Relaxed structures from a DFT study of interstitial As in Si (Fd-3m)

They can include metastable forms and reference structures, such as a clean host or a free molecule. Learned potentials proposed many of the starting structures, and made any amorphous part.

A periodic cell (AsSi54, charge -2, net moment 1 μB), relaxed in DD-RSH-CAM:
55
Lattice="8.1665 -8.1665 0 8.1665 0 8.1665 0 -8.1665 8.1665" pbc="T T T"
Si 7.483 -6.123 2.029
Si 4.762 -3.406 2.032
Si 2.039 -0.683 2.033
Si 8.852 -10.211 3.415
Si 6.128 -7.481 3.413
Si 3.402 -4.764 3.412
Si 10.26 -6.071 4.712
Si 7.513 -8.821 4.756
Si 4.754 -6.135 4.755
Si 2.034 -3.416 4.757
Si 7.475 -3.407 4.761
Si 4.757 -0.695 4.765
Si 8.841 -12.927 6.144
Si 11.559 -10.221 6.126
Si 3.409 -7.494 6.143
Si 8.896 -7.435 6.087
Si 6.113 -4.772 6.123
Si 6.169 -10.151 6.167
Si 1.992 -6.18 7.439
Si 7.485 -11.579 7.456
Si 4.754 -8.84 7.471
Si 10.212 -8.824 7.458
Si 7.51 -6.12 7.457
Si 12.939 -6.116 7.486
Si 4.74 -3.423 7.463
Si 10.218 -3.397 7.492
Si 7.432 -0.736 7.53
Si 11.509 -12.979 8.732
Si 8.777 -10.144 8.8
Si 6.19 -7.545 8.807
Si 11.576 -7.475 8.846
Si 8.82 -15.68 8.852
Si 6.132 -12.92 8.854
Si 14.236 -10.267 8.906
Si 3.41 -10.2 8.859
Si 8.856 -4.763 8.855
Si 10.064 -11.527 10.135
Si 4.797 -6.27 10.145
Si 7.481 -8.853 10.22
Si 12.915 -8.816 10.212
Si 10.217 -6.121 10.207
Si 7.512 -3.427 10.223
As 12.26 -12.232 10.894
Si 11.585 -15.681 11.569
Si 8.821 -12.909 11.559
Si 6.115 -10.218 11.572
Si 11.527 -10.044 11.638
Si 8.855 -7.495 11.555
Si 14.446 -12.975 11.66
Si 10.137 -8.791 12.981
Si 7.558 -6.207 12.975
Si 12.992 -11.536 13.053
Si 14.286 -15.682 14.322
Si 11.589 -12.916 14.32
Si 8.819 -10.218 14.328
